Crystal record: Zr2TaNbGe2 (P-4m2)

This crystal was derived from Sc2TaNbGe2 (P-4m2) by replacing Sc by Zr.

Structure relaxed by r2SCAN in our DFT code. Relaxed separately: the hybrid HSE06 (our DFT code).

Computing times, on virtual CPUs of a shared AMD EPYC server
Method | k-points | One run
r2SCAN (our DFT code) | 9×9×5 | 49 s on 1 CPU
MS1 (VASP) | 9×9×5 | not given
revTPSS (VASP) | 9×9×5 | not given
HSE06 (our DFT code) | 7×7×4 | 62 s on 2 CPUs
HISS+SOC (our DFT code) | 7×7×4 | 2.9 min on 8 CPUs
One run is the wall time to compute the 6-atom cell from scratch, at fixed geometry with those k-points, plus any analysis of its bands, orbitals and charges, which differs between methods.

The plasma energy is the unscreened one, from the bands' slopes on the Fermi surface, which was sampled on a fine grid of its own, and not on the k-mesh. It is not the plasmon's energy, which is shifted by transitions between bands. Among metals that have been measured, Drude fits to optical data mostly come within 10% of such values for simple and noble metals. They are up to about 40% lower for transition metals and their compounds, and lower still for strongly correlated ones. The mean over directions is a root mean square, and can be far from the value in any one direction: here the values in the basal plane and along c differ by a factor of up to 1.7. Spin-orbit coupling can matter with Ta: in tests on metals with 5d elements, it lowered the plasma energy by 5% typically and 17% at most. The resistivity is only the part that phonons cause in a perfect, ordered crystal, by the Boltzmann equation with harmonic phonons and no thermal expansion. In tests, half of 74 compounds measured 1.1 to 2 times r2SCAN's value, or 1.2 to 2.1 times PBEsol's, in part from their defects. A quarter measured more, carbides often several times as much, and a few about a third less than was computed. Spin-orbit coupling is left out, and can matter with Ta: in tests with Ta, W, Re, Ir and Pt, leaving it out put the resistivity 4 to 36% low. The mean over directions is the inverse of the mean conductivity, and is near a polycrystal's value. HSE06 tends to make a metal's bands too wide and its moments too large, so a GGA is often nearer to measurement.

The crystal is tetragonal (P-4m2). Its primitive cell in POSCAR format:
Zr2TaNbGe2
1.0
3.8509 0 0
0 3.8509 0
0 0 7.55
Zr Ge Nb Ta
2 2 1 1
Direct
0 0.5 0.3623
0.5 0 0.6377
0 0.5 0.7375
0.5 0 0.2625
0.5 0.5 0
0 0 0

Property | r2SCAN | HSE06
Formation energy (eV/atom) | −0.740 | −0.792
Volume per atom (Å³) | 18.66 | 18.50
Resistivity from phonons at 300 K (mean over directions), in μΩ cm | 17.8 | n/a
Drude plasma energy (mean over directions), in eV | 3.97 | n/a

It has no band gap in r2SCAN, and the states at the Fermi level are mainly Zr d and Nb d. It has none in HSE06 or HISS+SOC either.

At 0 K, r2SCAN finds no imaginary vibration in a supercell of 108 atoms, though the machine-learned potential PET-MAD-S 1.6 finds it unstable against strain.